Crystal record: RuCoAl2 (I4/mmm)

The starting structure is that of RuAl (Pm-3m), with 1/2 of the Ru replaced by Co in one ordered arrangement.

Structure relaxed by PBEsol in the program VASP. Relaxed separately: the machine-learned potential MACE-MPA-0 and SCAN (GPAW).

Computing times, on virtual CPUs of a shared server
Method | k-points | One run
PBEsol (VASP) | 10×10×10 | not given
SCAN (GPAW) | 10×10×10 | 7.5 min on 8 CPUs
MACE-MPA-0 | n/a | under 1 s on 1 CPU
One run is the wall time to compute the 8-atom cell from scratch, at fixed geometry with those k-points, plus any analysis of its bands, orbitals and charges, which differs between methods.

The density of states is a broadened average over interpolated bands, and can be 20% or more from the value at the Fermi level itself. The properties listed below are for a state with no moment on Co.

{"space_group": "I4/mmm (No. 139)", "abc_angstrom": [4.103, 4.103, 11.679], "angles": [90, 90, 90], "sites": [["Al", "4c", 0, 0.5, 0], ["Al", "4d", 0, 0.5, 0.25], ["Co", "4e", 0, 0, 0.3754], ["Ru", "4e", 0, 0, 0.1261]]}

Method | Formation energy (eV/atom) | Volume per atom (Å³) | Bulk modulus (GPa) | Density of states at E_F (states/eV per atom)
PBEsol | −0.639 | 12.29 | n/a | 0.51
MACE-MPA-0 | −0.641 | 12.66 | 196 | n/a
SCAN | n/a | 12.24 | n/a | 0.32

It has no band gap in PBEsol, and the states at the Fermi level are mainly Co d and Ru d.

At 0 K, MACE-MPA-0 finds no imaginary vibration in a supercell of 64 atoms.